Relaxed structures: AgZnNbO4

The Nb and Zn atoms of AgZnNbO4 were arranged in different patterns on the sites that they share. All patterns used one cell of 21 atoms with 6 of these sites, and the atoms and the lattice relaxed.

AgZnNbO4 (C2), I-4 order, relaxed in PBEsol (Quantum ESPRESSO):
{"group": "C2", "cell": {"a": 7.21, "b": 8.668, "c": 5.097, "beta": 134.99}, "sites": [["Ag", "2a", 0, 0.9999, 0], ["Nb", "2b", 0, 0.25, 0.5], ["O", "4c", 0.1753, 0.375, 0.913], ["O", "4c", 0.2376, 0.125, 0.5623], ["Zn", "2a", 0, 0.5001, 0]]}

AgZnNbO4 (C2), C2 order, relaxed in r2SCAN (VASP):
{"group": "C2", "cell": {"a": 5.517, "b": 9.333, "c": 10.202, "beta": 95.37}, "sites": [["Ag", "2b", 0, 0.0882, 0.5], ["Ag", "4c", 0.0413, 0.0826, 0.1858], ["Nb", "2a", 0, 0.7533, 0], ["Nb", "4c", 0.041, 0.4091, 0.2232], ["O", "4c", 0.0454, 0.598, 0.874], ["O", "4c", 0.164, 0.5566, 0.3655], ["O", "4c", 0.1676, 0.8806, 0.8782], ["O", "4c", 0.1826, 0.2926, 0.8902], ["O", "4c", 0.201, 0.2719, 0.3452], ["O", "4c", 0.2328, 0.3992, 0.6552], ["Zn", "2b", 0, 0.4361, 0.5], ["Zn", "4c", 0.0397, 0.7455, 0.3237]]}
